Relaxed structures: CsPbI3

Films of CsPbI3 with (010) faces were cut to different thicknesses. Each has the bulk's composition, and bare surfaces. The in-plane lattice was held at the bulk's, and all atoms relaxed.

CsPbI3 (Pnma), relaxed in PBE (Quantum ESPRESSO):
{"group": "Pnma", "cell": {"a": 10.844, "b": 4.883, "c": 18.146}, "sites": [["Cs", "4c", 0.0751, 0.75, 0.6736], ["I", "4c", 0.0253, 0.25, 0.109], ["I", "4c", 0.1632, 0.25, 0.5028], ["I", "4c", 0.2068, 0.75, 0.2866], ["Pb", "4c", 0.1635, 0.25, 0.9405]]}

The (010) surface of CsPbI3 (Pnma), 4.9 Å film, relaxed in PBE (Quantum ESPRESSO):
20
Lattice="18.1469 0 0 0 10.8421 0 0 0 15.4475" pbc="T T F"
I 14.877 2.856 5.062
I 12.343 8.277 5.062
Pb 17.211 1.617 6.58
I 8.209 1.837 6.621
Pb 10.009 7.038 6.58
I 0.865 7.259 6.621
Cs 12.085 0.861 6.867
Cs 15.135 6.282 6.867
I 2.416 0.588 7.356
I 6.658 6.009 7.356
I 11.489 4.833 8.092
I 15.731 10.254 8.092
Cs 3.011 4.56 8.581
Cs 6.062 9.981 8.581
I 17.282 3.584 8.827
I 9.938 9.005 8.827
Pb 8.138 3.804 8.868
Pb 0.936 9.225 8.868
I 5.804 2.565 10.386
I 3.269 7.986 10.386

The (010) surface of CsPbI3 (Pnma), 7.3 Å film, relaxed in PBE (Quantum ESPRESSO):
30
Lattice="18.1469 0 0 0 10.8421 0 0 0 17.895" pbc="T T F"
I 2.44 1.56 5.028
I 6.633 6.981 5.028
I 16.168 3.162 5.509
I 11.052 8.583 5.509
Cs 3.403 5.11 6.286
Cs 5.67 10.531 6.286
Pb 17.909 1.046 6.527
Pb 9.311 6.467 6.527
I 9.079 1.688 6.678
I 18.142 7.109 6.678
I 0.842 2.721 8.947
I 5.263 2.713 8.947
Pb 8.336 3.46 8.947
Cs 15.572 4.992 8.947
I 11.38 5.1 8.947
I 3.81 8.134 8.947
I 8.232 8.142 8.947
Pb 0.738 8.881 8.947
Cs 11.648 10.413 8.947
I 15.84 10.521 8.947
I 9.079 1.688 11.217
I 18.142 7.109 11.217
Pb 17.909 1.046 11.368
Pb 9.311 6.467 11.368
Cs 3.403 5.11 11.609
Cs 5.67 10.531 11.609
I 16.168 3.162 12.386
I 11.052 8.583 12.386
I 2.44 1.56 12.867
I 6.633 6.981 12.867

The (010) surface of CsPbI3 (Pnma), 9.8 Å film, relaxed in PBE (Quantum ESPRESSO):
40
Lattice="18.1469 0 0 0 10.8421 0 0 0 20.3424" pbc="T T F"
I 14.564 3.053 6.137
I 12.657 8.474 6.137
I 2.181 0.416 6.434
I 6.893 5.837 6.434
I 8.77 1.735 6.497
I 0.304 7.156 6.497
Pb 17.191 1.711 6.881
Cs 3.184 4.63 6.864
Pb 10.029 7.132 6.881
Cs 5.889 10.051 6.864
Cs 12.187 0.832 8.282
Cs 15.034 6.254 8.282
Pb 7.835 3.683 8.649
Pb 1.239 9.104 8.649
I 11.057 5.042 8.839
I 16.164 10.463 8.839
I 18.129 3.607 9.101
I 9.091 9.028 9.101
I 5.108 2.289 9.207
I 3.965 7.71 9.207
I 14.181 3.132 11.135
I 13.039 8.553 11.135
I 9.056 1.814 11.241
I 0.018 7.235 11.241
I 1.983 0.379 11.503
I 7.09 5.8 11.503
Pb 16.908 1.738 11.694
Pb 10.312 7.159 11.694
Cs 3.113 4.589 12.06
Cs 5.96 10.01 12.06
Cs 12.258 0.791 13.478
Pb 8.117 3.71 13.461
Cs 14.963 6.212 13.478
Pb 0.956 9.131 13.461
I 17.843 3.686 13.846
I 9.377 9.107 13.846
I 11.254 5.005 13.908
I 15.966 10.426 13.908
I 5.49 2.368 14.206
I 3.583 7.789 14.206
